Ag2P2TeS5 (Cm)

This crystal was derived from AgPS3 (C2/m) by replacing 16.7% of the S by Te in an ordered pattern.

Method
VASP relaxed the cell in PBE, with PBE PAW potentials (P, S, Ag, Te), a 450 eV cutoff, Gaussian smearing of 0.1 eV. That geometry also served for r2SCAN (GPAW). A copy was also relaxed with the machine-learned potential PET-OMat-S.

Computing times, on virtual CPUs of a shared server
Method | k-points | One run
PBE (VASP) | 6×6×5 | not given
r2SCAN (GPAW) | 6×6×5 | 6.5 min on 8 CPUs
PET-OMat-S | n/a | under 1 s on 1 CPU
One run is the wall time to compute the 10-atom cell from scratch, at fixed geometry with those k-points, plus any analysis of its bands, orbitals and charges, which differs between methods.

Spin-orbit coupling is left out of the properties listed below, though the crystal holds Te. The formation energy's elemental references include orthorhombic P and the S8 molecule.

Structure
Monoclinic, Cm (No. 8), with a = 11.079 Å, b = 7.534 Å, c = 7.824 Å, β = 127.0°
P 2a (0.3489, 0, 0.283), 2a (0.6489, 0, 0.695)
Te 2a (0.6952, 0, 0.045)
S 2a (0.3180, 0, 0.002), 4b (0.0006, 0.292, 0.490), 2a (0.8395, 0, 0.716), 2a (0.1680, 0, 0.284)
Ag 4b (0.4902, 0.250, 0.997)

Properties
Band gap (eV): PBE gives 1.07, r2SCAN gives 1.29
Formation energy (eV/atom): PBE gives −0.115, PET-OMat-S gives −0.126
Volume per atom (Å³): PBE gives 26.08, PET-OMat-S gives 24.61
Bulk modulus (GPa): PET-OMat-S gives 11
Harmonic-mean electron mass (m_e): PBE gives 1.687
Harmonic-mean hole mass (m_e): PBE gives 1.09

In PBE the gap is indirect; the valence edge is mainly Te p, S p and Ag d; the conduction edge is mainly S p and P s. Local-orbital PBE+D3 in the program CP2K has no result, as it relaxes the crystal to another structure.

Stability
At 0 K, PET-OMat-S finds no imaginary vibration in a supercell of 80 atoms.